Sr4Mg3Al (P4/mmm)

The starting structure is a calculated one from the Alexandria database (agm005967945).

Method
r2SCAN: meta-GGA DFT (our DFT code), gave the structure
HSE06: hybrid DFT (our DFT code), at the r2SCAN geometry
PBEsol: plane-wave DFT (our DFT code), relaxed for itself
SevenNet-0: machine-learned potential, relaxed for itself

Computing times, on virtual CPUs of a shared AMD EPYC server
Method | k-points | One run
r2SCAN (our DFT code) | 9×9×2 | 52 s on 1 CPU
r2SCAN (VASP) | 9×9×2 | not given
PBEsol (our DFT code) | 9×9×2 | 32 s on 1 CPU
r2SCAN+rVV10 (our DFT code) | 9×9×2 | 34 s on 1 CPU
HSE06 (our DFT code) | 9×9×2 | 48 s on 6 CPUs
SevenNet-0 | n/a | under 1 s on 1 CPU
One run is the wall time to compute the 8-atom cell from scratch, at fixed geometry with those k-points, plus any analysis of its bands, orbitals and charges, which differs between methods.

HSE06 tends to make a metal's bands too wide and its moments too large, so a GGA is often nearer to measurement. The density of states is a broadened average over interpolated bands, and can be 20% or more from the value at the Fermi level itself.

Structure
data_Sr4Mg3Al
_symmetry_space_group_name_H-M 'P4/mmm'
_symmetry_Int_Tables_number 123
_cell_length_a 4.099
_cell_length_b 4.099
_cell_length_c 16.793
_cell_angle_alpha 90
_cell_angle_beta 90
_cell_angle_gamma 90
loop_
_atom_site_label
_atom_site_fract_x
_atom_site_fract_y
_atom_site_fract_z
Mg1 0.5 0.5 0
Mg2 0.5 0.5 0.2577
Al1 0.5 0.5 0.5
Sr1 0 0 0.1292
Sr2 0 0 0.3882

Stability
At 0 K, PBEsol finds no imaginary vibration at the zone centre, though SevenNet-0 finds it unstable, with imaginary vibration in a supercell of 32 atoms (down to 71i cm⁻¹).

Properties
Property | r2SCAN | HSE06 | PBEsol | SevenNet-0
Formation energy (eV/atom) | −0.067 | n/a | −0.073 | −0.027
Volume per atom (Å³) | 35.27 | n/a | 33.61 | 35.34
Bulk modulus (GPa) | n/a | n/a | 23 | 20
Density of states at E_F (states/eV per atom) | 0.75 | 0.66 | 0.77 | n/a
Shear modulus (GPa) | n/a | n/a | 15 | 8
Debye temperature from elasticity (K) | n/a | n/a | 239 | 180
Highest phonon at Γ (cm⁻¹) | n/a | n/a | 182 | 146

It has no band gap in r2SCAN. It has none in HSE06 either.